Relaxed structures: Hg2PI

Sheets with different numbers of (0001) layers were taken from layered Hg2PI, stacked as in the bulk. Indices refer to the conventional cell of the ordered crystal (R3m). Each sheet stands free in vacuum, and its atoms and in-plane lattice relaxed.

A sheet of Hg2PI (R3m), 1 layer, unstable to distortion according to a learned potential, relaxed in PBE+D3(BJ) (GPAW):
4
Lattice="4.3822 0 0 -2.1911 3.7951 0 0 0 17.3137" pbc="T T F"
I 0 0 6.538
Hg 0 2.53 8.199
P 0 2.53 10.662
Hg 2.191 1.265 10.758

A sheet of Hg2PI (R3m), 2 layers, relaxed in PBE+D3(BJ) (GPAW):
8
Lattice="4.3798 0 0 -2.1899 3.7931 0 0 0 25.3334" pbc="T T F"
I 0 0 6.689
Hg 0 2.529 8.35
P 0 2.529 10.808
Hg 2.19 1.264 10.947
I 2.19 1.264 14.394
Hg 0 0 16.065
P 0 0 18.526
Hg 0 2.529 18.614

A sheet of Hg2PI (R3m), 3 layers, relaxed in PBE+D3(BJ) (GPAW):
12
Lattice="4.379 0 0 -2.1895 3.7923 0 0 0 33.3531" pbc="T T F"
I 0 0 6.848
Hg 0 2.528 8.51
P 0 2.528 10.967
Hg 2.19 1.264 11.118
I 2.19 1.264 14.544
Hg 0 0 16.223
P 0 0 18.677
Hg 0 2.528 18.808
I 0 2.528 22.244
Hg 2.19 1.264 23.918
P 2.19 1.264 26.379
Hg 0 0 26.468
